Crystal record: SrCd2YTe4 (P2/m)

SrCd2YTe4 was built from SrCa2YTe4 (P2/m) by replacing Ca by Cd.

The geometry is from r2SCAN (our DFT code, 500 eV cutoff) under symmetry constraints. Values from PBEsol (our DFT code), the machine-learned potential MACE-MPA-0 and BEEF-vdW (VASP) follow a separate relaxation.

Computing times, on virtual CPUs of a shared AMD EPYC server
Method | k-points | One run
r2SCAN (our DFT code) | 5×8×5 | 2.3 min on 1 CPU
PBEsol (our DFT code) | 5×8×5 | 88 s on 1 CPU
BEEF-vdW (VASP) | 5×8×5 | not given
r2SCAN+SOC (our DFT code) | 5×8×5 | 73 s on 4 CPUs
HSE06 (our DFT code) | 4×7×4 | 67 s on 6 CPUs
MACE-MPA-0 | n/a | under 1 s on 1 CPU
One run is the wall time to compute the 8-atom cell from scratch, at fixed geometry with those k-points, plus any analysis of its bands, orbitals and charges, which differs between methods.

BEEF-vdW is a GGA with nonlocal correlation for dispersion forces, fitted with surface chemistry in mind. The density of states is a broadened average over interpolated bands, and can be 20% or more from the value at the Fermi level itself.

The crystal is monoclinic, P2/m (No. 10), with a = 7.775 Å, b = 4.411 Å, c = 7.961 Å, β = 109.5°. Its sites are Cd 1e (1/2, 1/2, 0), 1g (1/2, 0, 1/2); Sr 1a (0, 0, 0); Y 1f (0, 1/2, 1/2); Te 2m (0.250, 0, 0.736), 2n (0.262, 1/2, 0.277).

Property | r2SCAN | PBEsol | MACE-MPA-0 | BEEF-vdW
Formation energy (eV/atom) | −1.072 | −0.862 | −0.939 | −0.903
Volume per atom (Å³) | 32.18 | 30.59 | 32.81 | 33.81
Bulk modulus (GPa) | 39 | 41 | 35 | n/a
Density of states at E_F (states/eV per atom) | 0.50 | 0.51 | n/a | 0.50
Shear modulus (GPa) | 16 | 17 | 13 | n/a
Debye temperature from elasticity (K) | 173 | 176 | 155 | n/a
Highest phonon at Γ (cm⁻¹) | n/a | 162 | 139 | n/a

It has no band gap in r2SCAN, and the states at the Fermi level are mainly Cd s and Y d. It has none in HSE06 either.

At 0 K, PBEsol finds no imaginary vibration at the zone centre.